Tetragonal Ca4NSbBr2 from first principles

This crystal was built from Mg4NPCl2 (I-4m2; itself made from Mg2NF by substitution) by replacing P by Sb, then replacing Cl by Br, then replacing Mg by Ca.

Method
We optimised the atoms and lattice with plane-wave PBEsol in VASP, keeping the symmetry. For comparison we relaxed it with the machine-learned potential PET-OMAD-S.

Computing times, on virtual CPUs of a shared server
Method | k-points | One run
PBEsol (VASP) | 8×8×8 | 3.7 min on 2 CPUs
PET-OMAD-S | n/a | under 1 s on 1 CPU
One run is the wall time to compute the 8-atom cell from scratch, at fixed geometry with those k-points, plus any analysis of its bands, orbitals and charges, which differs between methods.

A machine-learned potential finds that this structure, once disturbed, distorts and gains at least 70 meV per atom. The formation energy's elemental references include the Br2 molecule.

Structure
The crystal is tetragonal, I-4m2 (No. 119), with a = 5.801 Å, c = 12.323 Å. Its sites are N 2d (1/2, 0, 1/4); Ca 4e (0, 0, 0.2442), 4f (1/2, 0, 0.0661); Sb 2a (0, 0, 0); Br 2b (0, 0, 1/2), 2c (0, 1/2, 1/4).

Properties
Property | PBEsol | PET-OMAD-S
Band gap (eV) | 1.32 | n/a
Formation energy (eV/atom) | −1.349 | −1.352
Volume per atom (Å³) | 25.92 | 25.72
Harmonic-mean electron mass (m_e) | 0.411 | n/a

In PBEsol the gap is indirect; the valence edge is mainly Sb p; the conduction edge is mainly Ca d.

Stability
At 0 K, PET-OMAD-S finds it unstable, with imaginary vibration at the zone centre (down to 198i cm⁻¹).